Relaxed structures: KFeZr2O6

In KFeZr2O6, every K atom was replaced by Li, Na or Rb. Each began in the structure of KFeZr2O6, and the atoms and the lattice relaxed within its symmetry.

RbFeZr2O6 (Amm2), held on the lattice of KFeZr2O6, spin-polarized, relaxed in PBEsol:
{"group": "Amm2", "cell": {"a": 8.151, "b": 5.674, "c": 6.035}, "sites": [["Fe", "2a", 0, 0, 0.836], ["O", "2a", 0, 0, 0.5318], ["O", "2b", 0.5, 0, 0.5072], ["O", "8f", 0.2066, 0.2227, 0.7965], ["Rb", "2b", 0.5, 0, 0.0001], ["Zr", "4c", 0.2483, 0, 0.4984]]}
